Relaxed structures: Ga2O3

A uniaxial stress strained Ga2O3 along [0001]. Positive strain is tensile. The atoms and the rest of the lattice relaxed, so that the only stress is the imposed one.

Ga2O3 (R-3c), -2% uniaxial strain along [0001], relaxed in r2SCAN (VASP):
{"group": "R-3c", "cell": {"a": 5.022, "c": 13.204}, "sites": [["Ga", "12c", 0, 0, 0.1438], ["O", "18e", 0, 0.3029, 0.25]]}

Ga2O3 (R-3c), -1% uniaxial strain along [0001], relaxed in r2SCAN (VASP):
{"group": "R-3c", "cell": {"a": 5.01, "c": 13.339}, "sites": [["Ga", "12c", 0, 0, 0.1443], ["O", "18e", 0, 0.3031, 0.75]]}

Ga2O3 (R-3c), +1% uniaxial strain along [0001], relaxed in r2SCAN (VASP):
{"group": "R-3c", "cell": {"a": 4.987, "c": 13.608}, "sites": [["Ga", "12c", 0, 0, 0.1452], ["O", "18e", 0, 0.3035, 0.75]]}

Ga2O3 (R-3c), +2% uniaxial strain along [0001], relaxed in r2SCAN (VASP):
{"group": "R-3c", "cell": {"a": 4.975, "c": 13.743}, "sites": [["Ga", "12c", 0, 0, 0.1457], ["O", "18e", 0, 0.3037, 0.75]]}

Ga2O3 (R-3c), +2% uniaxial strain along [0001], other dimensions held, relaxed in r2SCAN (VASP):
{"group": "R-3c", "cell": {"a": 4.998, "c": 13.743}, "sites": [["Ga", "12c", 0, 0, 0.1455], ["O", "18e", 0, 0.3036, 0.25]]}
